Relaxed structures: TbAgTe2

Films of TbAgTe2 with (100) faces were cut to different thicknesses. Each has the bulk's composition, and bare surfaces. The in-plane lattice was held at the bulk's, and all atoms relaxed.

TbAgTe2 (P-421m), spin-polarized, not the ground state, relaxed in r2SCAN (VASP):
{"group": "P-42_1m", "cell": {"a": 7.157, "c": 4.712}, "sites": [["Ag", "2a", 0, 0, 0], ["Tb", "2c", 0, 0.5, 0.7938], ["Te", "4e", 0.2016, 0.7016, 0.2803]]}

The (100) surface of TbAgTe2 (P-421m), 3.5 Å film, spin-polarized, not the ground state, relaxed in PBEsol (our DFT code):
4
Lattice="6.943 0 0 0 4.7126 0 0 0 15.802" pbc="T T F"
Te 4.801 3.648 6.43
Tb 3.471 1.291 7.901
Ag 0 3.648 7.901
Te 2.142 3.648 9.372

The (100) surface of TbAgTe2 (P-421m), 3.5 Å film, spin-polarized, not the ground state, relaxed in r2SCAN (our DFT code):
4
Lattice="7.1613 0 0 0 4.7069 0 0 0 15.802" pbc="T T F"
Te 4.971 3.643 6.446
Tb 3.581 1.29 7.901
Ag 0 3.643 7.901
Te 2.19 3.643 9.356

The (100) surface of TbAgTe2 (P-421m), 6.9 Å film, spin-polarized, not the ground state, relaxed in PBEsol (our DFT code):
8
Lattice="6.943 0 0 0 4.7126 0 0 0 19.2734" pbc="T T F"
Te 5.042 3.535 6.23
Tb 3.954 1.178 7.705
Ag 6.25 3.536 8.643
Te 2.112 3.534 9.05
Te 5.583 1.178 10.223
Ag 2.778 1.177 10.63
Tb 0.482 3.534 11.568
Te 1.571 1.178 13.043
